Nb7Mn6B8 (P6/m)

The starting structure is that of Ta7Ru6B8 (P6/m), with Ru replaced by Mn, and Ta replaced by Nb.

Method
VASP relaxed the atoms and the lattice in PBE, with PBE PAW potentials (B, Mn_pv, Nb_pv), a 520 eV cutoff, Gaussian smearing of 0.1 eV and 3×3×8 k-points along the computed cell's own vectors. The spins are collinear and spin–orbit coupling is left out, so no moment has an orbital part. An atom's moment is the part within a sphere round it, so the atoms' moments needn't add up to the cell's. In a test, a search of spin orders like the one below ended with antiparallel spins for three in four known antiferromagnets, and with parallel ones for seven in eight ferromagnets.

Computing times, on virtual CPUs of a shared Intel Xeon server
Method | k-points | Work | Runs | Total CPU time
PBE (VASP) | 3×3×8 | 1 cell of 21 atoms, relaxed | 5 | 2.2 h
A total includes any relaxation, mostly from another method's geometry, and further runs for band edges, spin states, other properties or references, whose cells and meshes can differ.

The PBE formation energy is against the pure elements, each relaxed by the same method, and has no fitted corrections. In a test on known compounds, such values lay typically 0.05 eV per atom from measured enthalpies, and over 0.18 in one case of ten. It doesn't show whether the crystal is stable against other compounds.

Results
Property | Method and value
Net spin moment of the 21-atom cell | PBE gives 0.61 μB
Formation energy | PBE gives −0.560 eV/atom
Volume | PBE gives 11.00 Å³ per atom

In PBE the state given has parallel spins, and no gap or one of under 0.1 eV. Its spins started with sizes of 4 μB on Mn. The crystal was first relaxed from a start with parallel spins, and two other patterns of signs were then tried at that geometry. The first state is the one given. The nearest other had no atom with a moment of 0.1 μB or more, with a net moment of 0.00 μB for this cell, and lay within 1 meV per atom of Mn of it, above or below. So small a difference leaves the true order open. The relaxation kept the symmetry of the atoms and their starting spins. Any distortions of under 0.02 Å were then averaged out.

Structure
The crystal is hexagonal, P6/m (No. 175), with a = 9.206 Å, c = 3.148 Å. These and the sites are of the conventional cell, and the computed one has 21 atoms.

Element | Site | Position | Spin moment in PBE (μB)
B | 2c | 1/3, 2/3, 0 | −0.01
B | 6k | 0.0713, 0.2281, 1/2 | 0.00
Mn | 6k | 0.1615, 0.5138, 1/2 | 0.14
Nb | 1a | 0, 0, 0 | 0.00
Nb | 6j | 0.3791, 0.0847, 0 | −0.03